K2Sr8Si3S5 (Fmm2)

The starting structure is that of KBa4Bi3O (I4/mcm), with Ba replaced by Sr and O replaced by S and Bi replaced by equal parts of Si and S in one ordered arrangement.

VASP relaxed the cell in r2SCAN, with PBE PAW potentials (Si, S, K_sv, Sr_sv), a 450 eV cutoff, Gaussian smearing of 0.1 eV. A copy was also relaxed with PBE (VASP) and the machine-learned potential SevenNet-l3i5.

Computing times, on virtual CPUs of a shared server
Method | k-points | One run
r2SCAN (VASP) | 5×5×5 | not given
r2SCAN (GPAW) | 5×5×5 | 41 min on 8 CPUs
PBE (VASP) | 5×5×5 | not given
rSCAN (Quantum ESPRESSO) | 5×5×5 | not given
SevenNet-l3i5 | n/a | under 1 s on 1 CPU
One run is the wall time to compute the 18-atom cell from scratch, at fixed geometry with those k-points, plus any analysis of its bands, orbitals and charges, which differs between methods.

A machine-learned potential finds that this structure, once disturbed, distorts and gains at least 74 meV per atom. The density of states is a broadened average over interpolated bands, and can be 20% or more from the value at the Fermi level itself. The orbitals' densities at the program's own Fermi level add up to more than the r2SCAN density of states. Two such values in three are over 10% too low, and some by half. The formation energy's elemental references include the S8 molecule. The k-mesh alone can make changes of about 3% in the density of states, so its trend here is hardly resolved. A review of the runs doubts the density of states, as the average over energy may be far from the value at the Fermi level itself, and can even change the other way. A review of the runs doubts the density of states, as the average over energy may be centred away from the program's own Fermi level.

{"space_group": "Fmm2 (No. 42)", "abc_angstrom": [12.208, 16.016, 11.103], "angles": [90, 90, 90], "sites": [["Si", "8b", 0.25, 0.25, 0.2516], ["Si", "4a", 0, 0, 0.4022], ["S", "8c", 0, 0.253, 0.0209], ["S", "4a", 0, 0, 0.6096], ["S", "8d", 0.1515, 0, 0.0226], ["K", "8d", 0.2751, 0, 0.2605], ["Sr", "16e", 0.1859, 0.1405, 0.4947], ["Sr", "8c", 0, 0.3259, 0.2869], ["Sr", "8c", 0, 0.1111, 0.1622]]}

Property | r2SCAN | PBE | SevenNet-l3i5
Formation energy (eV/atom) | −1.169 | −0.983 | −1.020
Volume per atom (Å³) | 30.15 | 30.65 | 29.78
Density of states within 0.4 eV of E_F (states/eV per atom) | 0.47 | 0.47 | n/a

It has no band gap in r2SCAN.

At 0 K, SevenNet-l3i5 finds it unstable against strain.